Relaxed structures: AgHgSbSe2

In AgHgSbSe2, every Hg atom was replaced by Zn or Cd. Each began in the structure of AgHgSbSe2, and the atoms and the lattice relaxed within its symmetry.

AgHgSbSe2 (P21/m), unstable to distortion according to a learned potential, relaxed in r2SCAN (VASP) (doubtful: it relaxed to a cell whose proportions differ from the given one's by over 8%):
{"group": "P2_1/m", "cell": {"a": 6.848, "b": 5.708, "c": 8.313, "beta": 106.19}, "sites": [["Ag", "2e", 0.0512, 0.75, 0.1052], ["Hg", "2e", 0.4324, 0.75, 0.0266], ["Sb", "2e", 0.0863, 0.75, 0.6592], ["Se", "2e", 0.1504, 0.25, 0.6501], ["Se", "2e", 0.1981, 0.25, 0.2001]]}

AgCdSbSe2 (P21/m), unstable to distortion according to a learned potential, relaxed in MS-PBEl (VASP):
{"group": "P2_1/m", "cell": {"a": 6.175, "b": 5.586, "c": 7.804, "beta": 104.16}, "sites": [["Ag", "2e", 0.1058, 0.75, 0.0165], ["Cd", "2e", 0.1819, 0.25, 0.7625], ["Sb", "2e", 0.3206, 0.25, 0.2092], ["Se", "2e", 0.0377, 0.75, 0.6598], ["Se", "2e", 0.416, 0.75, 0.3024]]}

AgZnSbSe2 (P21/m), held on the lattice of AgHgSbSe2, relaxed in PBEsol (VASP):
{"group": "P2_1/m", "cell": {"a": 6.273, "b": 5.545, "c": 8.31, "beta": 108.91}, "sites": [["Ag", "2e", 0.0082, 0.75, 0.1484], ["Sb", "2e", 0.1935, 0.75, 0.7458], ["Se", "2e", 0.1912, 0.25, 0.1818], ["Se", "2e", 0.2657, 0.25, 0.6677], ["Zn", "2e", 0.4295, 0.75, 0.0735]]}

AgZnSbSe2 (P21/m), held on the lattice of AgHgSbSe2, relaxed in r2SCAN (VASP) (doubtful: it relaxed to a cell whose proportions differ from the given one's by over 8%):
{"group": "P2_1/m", "cell": {"a": 6.849, "b": 5.708, "c": 8.314, "beta": 106.22}, "sites": [["Ag", "2e", 0.0838, 0.25, 0.8867], ["Sb", "2e", 0.237, 0.75, 0.7397], ["Se", "2e", 0.1131, 0.25, 0.2015], ["Se", "2e", 0.317, 0.25, 0.681], ["Zn", "2e", 0.4753, 0.75, 0.0464]]}
